Relaxed structures: GaSe

In GaSe, one Se atom in 14 (site 2 of 2) was replaced by Li, In or Au. All runs used one cell of 28 atoms, in which the atoms and the lattice relaxed.

Li substituting for Se (site 2 of 2) in GaSe (R3m), 1 in 14, spin-polarized, relaxed in r2SCAN+D3(BJ):
{"group": "R3", "cell": {"a": 9.826, "c": 23.928}, "sites": [["Ga", "3a", 0, 0, 0.6183], ["Ga", "3a", 0, 0, 0.7195], ["Ga", "9b", 0.0355, 0.1934, 0.2858], ["Ga", "9b", 0.0475, 0.2279, 0.3886], ["Ga", "9b", 0.1431, 0.7178, 0.7178], ["Ga", "9b", 0.1462, 0.7218, 0.6167], ["Li", "3a", 0, 0, 0.178], ["Se", "3a", 0, 0, 0.4447], ["Se", "9b", 0.0492, 0.2354, 0.1014], ["Se", "9b", 0.0578, 0.2495, 0.9044], ["Se", "9b", 0.1428, 0.7141, 0.4353], ["Se", "9b", 0.1452, 0.7272, 0.2391]]}

Li substituting for Se (site 2 of 2) in GaSe (R3m), 1 in 14, spin-polarized, relaxed in rVV10 (doubtful):
{"group": "R3", "cell": {"a": 10.1, "c": 23.903}, "sites": [["Ga", "3a", 0, 0, 0.5645], ["Ga", "3a", 0, 0, 0.6678], ["Ga", "9b", 0.0511, 0.8101, 0.2335], ["Ga", "9b", 0.0545, 0.8131, 0.3369], ["Ga", "9b", 0.1531, 0.4381, 0.5626], ["Ga", "9b", 0.1728, 0.4699, 0.6684], ["Li", "3a", 0, 0, 0.1083], ["Se", "3a", 0, 0, 0.8387], ["Se", "9b", 0.0465, 0.8089, 0.5148], ["Se", "9b", 0.0574, 0.8112, 0.7154], ["Se", "9b", 0.1426, 0.4191, 0.0506], ["Se", "9b", 0.1475, 0.4319, 0.8488]]}

In substituting for Se (site 2 of 2) in GaSe (R3m), 1 in 14, spin-polarized, relaxed in r2SCAN+D3(BJ):
{"group": "R3", "cell": {"a": 10.096, "c": 23.397}, "sites": [["Ga", "3a", 0, 0, 0.5643], ["Ga", "3a", 0, 0, 0.6675], ["Ga", "9b", 0.0403, 0.8061, 0.3358], ["Ga", "9b", 0.0456, 0.8088, 0.2321], ["Ga", "9b", 0.1281, 0.409, 0.6726], ["Ga", "9b", 0.1391, 0.4238, 0.5677], ["In", "3a", 0, 0, 0.0511], ["Se", "3a", 0, 0, 0.8557], ["Se", "9b", 0.0376, 0.809, 0.7176], ["Se", "9b", 0.047, 0.808, 0.5174], ["Se", "9b", 0.1432, 0.4386, 0.0518], ["Se", "9b", 0.1438, 0.4317, 0.8497]]}

In substituting for Se (site 2 of 2) in GaSe (R3m), 1 in 14, spin-polarized, relaxed in rVV10 (doubtful):
{"group": "R3", "cell": {"a": 10.333, "c": 23.381}, "sites": [["Ga", "3a", 0, 0, 0.134], ["Ga", "3a", 0, 0, 0.2392], ["Ga", "9b", 0.0429, 0.8078, 0.9081], ["Ga", "9b", 0.0468, 0.8088, 0.8024], ["Ga", "9b", 0.1405, 0.4254, 0.2456], ["Ga", "9b", 0.144, 0.4296, 0.137], ["In", "3a", 0, 0, 0.6441], ["Se", "3a", 0, 0, 0.42], ["Se", "9b", 0.0396, 0.8092, 0.2896], ["Se", "9b", 0.0474, 0.808, 0.0863], ["Se", "9b", 0.1435, 0.4359, 0.6243], ["Se", "9b", 0.1454, 0.4328, 0.4184]]}

Au substituting for Se (site 2 of 2) in GaSe (R3m), 1 in 14, relaxed in r2SCAN+D3(BJ):
{"group": "R3", "cell": {"a": 9.951, "c": 23.426}, "sites": [["Au", "3a", 0, 0, 0.6359], ["Ga", "3a", 0, 0, 0.1376], ["Ga", "3a", 0, 0, 0.2405], ["Ga", "9b", 0.0481, 0.8105, 0.804], ["Ga", "9b", 0.0482, 0.8107, 0.9074], ["Ga", "9b", 0.1436, 0.4327, 0.1374], ["Ga", "9b", 0.1482, 0.4377, 0.2424], ["Se", "3a", 0, 0, 0.4199], ["Se", "9b", 0.0481, 0.8092, 0.2887], ["Se", "9b", 0.0491, 0.8098, 0.0895], ["Se", "9b", 0.1441, 0.4289, 0.6233], ["Se", "9b", 0.1456, 0.4314, 0.4202]]}

Au substituting for Se (site 2 of 2) in GaSe (R3m), 1 in 14, relaxed in rVV10:
{"group": "R3", "cell": {"a": 10.207, "c": 23.464}, "sites": [["Au", "3a", 0, 0, 0.6393], ["Ga", "3a", 0, 0, 0.1364], ["Ga", "3a", 0, 0, 0.2412], ["Ga", "9b", 0.0482, 0.8104, 0.803], ["Ga", "9b", 0.0484, 0.8109, 0.9083], ["Ga", "9b", 0.1439, 0.433, 0.1362], ["Ga", "9b", 0.1486, 0.4381, 0.2437], ["Se", "3a", 0, 0, 0.4174], ["Se", "9b", 0.0471, 0.809, 0.2905], ["Se", "9b", 0.0487, 0.8097, 0.0875], ["Se", "9b", 0.1447, 0.4295, 0.6252], ["Se", "9b", 0.1463, 0.4322, 0.4182]]}
